Crystal record: ZrSnSi8C10 (R3m)

ZrSnSi8C10 was modelled from SnSi4C5 (R3m; itself made from SiC by substitution) by replacing 50% of the Sn by Ti in an ordered pattern, then replacing Ti by Zr.

How was it computed?
PBEsol: plane-wave DFT, gave the structure
PET-MAD-S 1.6: machine-learned potential, relaxed for itself

Computing times, on virtual CPUs of a shared Intel Xeon (Granite Rapids) server
Method | k-points | One run
PBEsol | 5×5×5 | 90 s on 1 CPU
PET-MAD-S 1.6 | n/a | under 1 s on 1 CPU
One run is the wall time to compute the 20-atom cell from scratch, at fixed geometry with those k-points, plus any analysis of its bands, orbitals and charges, which differs between methods.

A machine-learned potential finds that this structure, once disturbed, distorts and gains at least 34 meV per atom. The formation energy's elemental references include diamond-cubic C.

Where are the atoms?
The crystal is trigonal, R3m (No. 160, hexagonal axes), with a = 3.164 Å, c = 78.783 Å. Its sites are C 3a (0, 0, 0.0655), 3a (0, 0, 0.5646), 3a (0, 0, 0.1995), 3a (0, 0, 0.7005), 3a (0, 0, 0.3038), 3a (0, 0, 0.8029), 3a (0, 0, 0.4299), 3a (0, 0, 0.9293), 3a (0, 0, 0.0020), 3a (0, 0, 0.5010); Si 3a (0, 0, 0.0414), 3a (0, 0, 0.5405), 3a (0, 0, 0.1754), 3a (0, 0, 0.6763), 3a (0, 0, 0.4065), 3a (0, 0, 0.9057), 3a (0, 0, 0.4769), 3a (0, 0, 0.9778); Zr 3a (0, 0, 0.2755); Sn 3a (0, 0, 0.7750).

What does the calculation predict?
Formation energy (eV/atom): PBEsol gives −0.029, PET-MAD-S 1.6 gives −0.093
Volume per atom (Å³): PBEsol gives 11.38, PET-MAD-S 1.6 gives 11.49

It has no band gap in PBEsol. The tight-binding model GFN1-xTB disagrees on the band gap, giving 0.53 eV.

What is known of its stability?
At 0 K, PBEsol finds a vibration that is very soft or unstable.